Crystal record: AgAuGaBO4 (I-4)

AgAuGaBO4 was modelled from Ag2GaBO4 (I-4) by replacing 50% of the Ag by Na in an ordered pattern, then replacing Na by Au.

How was it computed?
We optimised the atoms and lattice with plane-wave r2SCAN in VASP, keeping the symmetry. For comparison we relaxed it with PBEsol (VASP) and the machine-learned potential SevenNet-l3i5.

Computing times, on virtual CPUs of a shared Intel Xeon server
Method | k-points | One run
r2SCAN (VASP) | 10×10×10 | 2.9 min on 8 CPUs
PBEsol (VASP) | 10×10×10 | 3.3 min on 1 CPU
MS1 (VASP) | 10×10×10 | 5 min on 2 CPUs
SevenNet-l3i5 | n/a | under 1 s on 1 CPU
One run is the wall time to compute the 8-atom cell from scratch, at fixed geometry with those k-points, plus any analysis of its bands, orbitals and charges, which differs between methods.

A machine-learned potential finds that this structure, once disturbed, distorts and gains at least 16 meV per atom. The density of states is a broadened average over interpolated bands, and can be 20% or more from the value at the Fermi level itself.

Where are the atoms?
The crystal is tetragonal (I-4). Its primitive cell in POSCAR format:
AgAuGaBO4
1.0
-2.4551 2.4551 3.793
2.4551 -2.4551 3.793
2.4551 2.4551 -3.793
B O Ga Au Ag
1 4 1 1 1
Direct
0.75 0.25 0.5
0.5141 0.923 0.1595
0.077 0.2365 0.5911
0.7635 0.3546 0.8405
0.6454 0.4859 0.4089
0.5 0.5 0
0 0 0
0.25 0.75 0.5

What does the calculation predict?
Property | r2SCAN | PBEsol | SevenNet-l3i5
Formation energy (eV/atom) | −1.317 | −1.206 | −1.147
Volume per atom (Å³) | 11.43 | 11.25 | 11.83
Density of states at E_F (states/eV per atom) | 0.31 | 0.38 | n/a

It has no band gap in r2SCAN, and the states at the Fermi level are mainly Au d and O p.

What is known of its stability?
At 0 K, SevenNet-l3i5 finds a vibration that is very soft or unstable.